SrTaRu2Si2 (P4mm)

This crystal was modelled from SrHfRu2Si2 (P4mm; itself made from LaFeSi by substitution) by replacing Hf by Ta.

How was it computed?
PBE: plane-wave DFT (VASP), gave the structure
MACE-MPA-0: machine-learned potential, relaxed for itself
r2SCAN: meta-GGA DFT (VASP), at the PBE geometry

Computing times, on virtual CPUs of a shared server
Method | k-points | One run
PBE (VASP) | 9×9×5 | 87 s on 1 CPU
r2SCAN (VASP) | 9×9×5 | 2.6 min on 1 CPU
MACE-MPA-0 | n/a | under 1 s on 1 CPU
One run is the wall time to compute the 6-atom cell from scratch, at fixed geometry with those k-points, plus any analysis of its bands, orbitals and charges, which differs between methods.

The density of states is a broadened average over interpolated bands, and can be 20% or more from the value at the Fermi level itself.

What does the calculation predict?
Formation energy (eV/atom): PBE gives −0.293, MACE-MPA-0 gives −0.292
Volume per atom (Å³): PBE gives 20.16, MACE-MPA-0 gives 19.78
Bulk modulus (GPa): MACE-MPA-0 gives 72
Density of states at E_F (states/eV per atom): PBE gives 0.67, r2SCAN gives 0.61

It has no band gap in PBE, and the states at the Fermi level are mainly Ru d and Ta d.

What is known of its stability?
At 0 K, MACE-MPA-0 finds no imaginary vibration in a supercell of 24 atoms.

Where are the atoms?
Tetragonal, P4mm (No. 99), with a = 4.100 Å, c = 7.198 Å
Si 1b (1/2, 1/2, 0.788), 1a (0, 0, 0.172)
Sr 1b (1/2, 1/2, 0.349)
Ru 2c (0, 1/2, 0.972)
Ta 1a (0, 0, 0.747)